Computed properties of IrNiCu9Al (P3m1)

IrNiCu9Al was built from RuNiCu9Al (P3m1; itself made from Cu3Al by substitution) by replacing Ru by Ir.

How was it computed?
PBEsol: plane-wave DFT (GPAW), gave the structure
HSE06: hybrid DFT (our DFT code), at the PBEsol geometry
PET-OMat-S: machine-learned potential, relaxed for itself

Computing times, on virtual CPUs of a shared AMD EPYC server
Method | k-points | One run
PBEsol (GPAW) | 9×9×3 | 83 s on 6 CPUs
r2SCAN (VASP) | 9×9×3 | not given
HSE06 (our DFT code) | 9×9×3 | not given
PET-OMat-S | n/a | under 1 s on 1 CPU
One run is the wall time to compute the 12-atom cell from scratch, at fixed geometry with those k-points, plus any analysis of its bands, orbitals and charges, which differs between methods.

The properties listed below are for a state with no moment on Ni. HSE06 tends to make a metal's bands too wide and its moments too large, so a GGA is often nearer to measurement. The density of states is a broadened average over interpolated bands, and can be 20% or more from the value at the Fermi level itself.

Where are the atoms?
data_IrNiCu9Al
_symmetry_space_group_name_H-M 'P3m1'
_symmetry_Int_Tables_number 156
_cell_length_a 4.05
_cell_length_b 4.05
_cell_length_c 9.979
_cell_angle_alpha 90
_cell_angle_beta 90
_cell_angle_gamma 120
loop_
_atom_site_label
_atom_site_fract_x
_atom_site_fract_y
_atom_site_fract_z
Al1 0.3333 0.6667 0.3277
Ni1 0 0 0.0011
Cu1 0.3333 0.6667 0.8305
Cu2 0.6667 0.3333 0.924
Cu3 0 0 0.7603
Cu4 0 0 0.505
Cu5 0.3333 0.6667 0.5761
Cu6 0.6667 0.3333 0.4156
Cu7 0.6667 0.3333 0.1653
Cu8 0 0 0.2461
Cu9 0.3333 0.6667 0.0775
Ir1 0.6667 0.3333 0.671

What does the calculation predict?
Property | Method and value
Formation energy (eV/atom) | PBEsol gives 0.020, PET-OMat-S gives 0.011
Volume per atom (Å³) | PBEsol gives 11.81, PET-OMat-S gives 12.21
Density of states within 0.4 eV of E_F (states/eV per atom) | PBEsol gives 0.52, HSE06 gives 0.32

It has no band gap in PBEsol. It has none in HSE06 either.

What is known of its stability?
At 0 K, PET-OMat-S finds almost no stiffness against one strain.